Relaxed structures: LaSe

The outermost plane of La on both faces of a (001) film of LaSe was replaced by Mn, Gd or Lu. The film has 6 atoms in its cell. They relaxed, at the in-plane lattice that an earlier step gave it.

A (001) film of LaSe, about 9 Å thick, with Mn for the outermost La, spin-polarized, relaxed in PBE (VASP):
6
Lattice="4.3158 0 0 0 4.3158 0 0 0 19.423" pbc="T T F"
Se 2.158 2.158 6.745
Mn 0 0 7.091
Se 0 0 9.711
La 2.158 2.158 9.711
Mn 0 0 12.332
Se 2.158 2.158 12.678

A (001) film of LaSe, about 9 Å thick, with Gd for the outermost La, spin-polarized, relaxed in PBE (VASP):
6
Lattice="4.3158 0 0 0 4.3158 0 0 0 19.423" pbc="T T F"
Se 2.158 2.158 6.554
Gd 0 0 6.936
Se 0 0 9.711
La 2.158 2.158 9.711
Gd 0 0 12.487
Se 2.158 2.158 12.869
